Sc3FeRh2 (P4/mmm)

This crystal was derived from Hf3FeRh2 (P4/mmm) by replacing Hf by Zr, then replacing Zr by Sc.

We optimised the atoms and lattice with plane-wave PBEsol in our DFT code, keeping the symmetry. For comparison we relaxed it with the hybrid HSE06 (our DFT code), the machine-learned potential PET-OMat-S and r2SCAN (VASP).

Computing times, on virtual CPUs of a shared AMD EPYC server
Method | k-points | One run
PBEsol (our DFT code) | 11×11×4 | 40 s on 1 CPU
r2SCAN (VASP) | 11×11×4 | not given
TM (VASP) | 11×11×4 | not given
HSE03 (our DFT code) | 9×9×3 | 62 s on 6 CPUs
HSE06 (our DFT code) | 9×9×3 | 41 s on 6 CPUs
PET-OMat-S | n/a | under 1 s on 1 CPU
PBEsol+DMFT (w2dynamics) | 14×14×4 | not given
One run is the wall time to compute the 6-atom cell from scratch, at fixed geometry with those k-points, plus any analysis of its bands, orbitals and charges, which differs between methods. DMFT's k-points and times are for primitive cells, which can have fewer atoms, and one run covers its bands and all the iterations of its loop.

HSE06 tends to make a metal's bands too wide and its moments too large, so a GGA is often nearer to measurement. The density of states is a broadened average over interpolated bands, and can be 20% or more from the value at the Fermi level itself. The spins were started parallel, and another order may lie lower.

The crystal is tetragonal, P4/mmm (No. 123), with a = 3.143 Å, c = 9.456 Å. Its sites are Fe 1d (1/2, 1/2, 1/2); Rh 2h (1/2, 1/2, 0.168); Sc 1a (0, 0, 0), 2g (0, 0, 0.343).

At 0 K, PBEsol finds no imaginary vibration at the zone centre.

Formation energy (eV/atom): PBEsol gives −0.692, PET-OMat-S gives −0.684
Spin moment per atom (μB): PBEsol gives 0.03, HSE06 gives 0.22, r2SCAN gives 0.25
Volume per atom (Å³): PBEsol gives 15.57, PET-OMat-S gives 16.28
Bulk modulus (GPa): PBEsol gives 142, PET-OMat-S gives 124
Density of states at E_F (states/eV per atom): PBEsol gives 0.74, HSE06 gives 0.25, r2SCAN gives 0.69
Shear modulus (GPa): PBEsol gives 59, PET-OMat-S gives 56
Debye temperature from elasticity (K): PBEsol gives 387, PET-OMat-S gives 377
Highest phonon at Γ (cm⁻¹): PBEsol gives 298, PET-OMat-S gives 283

It has no band gap in PBEsol. It has none in HSE03 or HSE06 either. Dynamical mean-field theory (PBEsol+DMFT in w2dynamics; U = 6.6 eV and J = 0.82 eV on Fe d; U = 4.5 eV and J = 0.67 eV on Rh d) describes the paramagnet at 600 K. Such results depend on U and J. The paramagnet is a Fermi liquid. It has a mass enhancement of 1.5 and no large unscreened d moment.